Orthorhombic BaSrZn4 from first principles

BaSrZn4 was built from BaSrCu4 (Immm) by replacing Cu by Zn.

Method
We optimised the atoms and lattice with plane-wave r2SCAN, keeping the symmetry. For comparison we relaxed it with the hybrid HISS, PBEsol and the machine-learned potential PET-OMat-S.

Computing times, on virtual CPUs of a shared Intel Xeon server
Method | k-points | One run
r2SCAN | 10×10×10 | 4 min on 1 CPU
PBEsol | 10×10×10 | 2.5 min on 1 CPU
r2SCAN+rVV10 | 10×10×10 | 2.4 min on 1 CPU
HISS | 8×8×8 | 96 s on 8 CPUs
PET-OMat-S | n/a | under 1 s on 1 CPU
One run is the wall time to compute the 6-atom cell from scratch, at fixed geometry with those k-points, plus any analysis of its bands, orbitals and charges, which differs between methods.

HISS tends to make a metal's bands too wide and its moments too large, so a GGA is often nearer to measurement. HISS is a doubly range-separated hybrid on PBE, with exact exchange only at middle range. The density of states is a broadened average over interpolated bands, and can be 20% or more from the value at the Fermi level itself.

Structure
The crystal is orthorhombic (Immm). Its primitive cell in POSCAR format:
BaSrZn4
1.0
-2.2815 3.9317 4.4495
2.2815 -3.9317 4.4495
2.2815 3.9317 -4.4495
Zn Sr Ba
4 1 1
Direct
0.5785 0.2446 0.3338
0.4215 0.7554 0.6662
0.9108 0.2446 0.6662
0.0892 0.7554 0.3338
0.5 0.5 0
0 0 0

Stability
At 0 K, r2SCAN finds no imaginary vibration at the zone centre.

Properties
Property | r2SCAN | HISS | PBEsol | PET-OMat-S
Formation energy (eV/atom) | −0.216 | n/a | −0.174 | −0.231
Volume per atom (Å³) | 26.61 | 27.55 | 25.42 | 27.54
Bulk modulus (GPa) | n/a | n/a | 37 | 30
Density of states at E_F (states/eV per atom) | 0.72 | 0.63 | 0.76 | n/a
Shear modulus (GPa) | n/a | n/a | 13 | 12
Debye temperature from elasticity (K) | n/a | n/a | 180 | 175
Highest phonon at Γ (cm⁻¹) | 148 | n/a | 155 | 139

It has no band gap in r2SCAN. It has none in HISS either.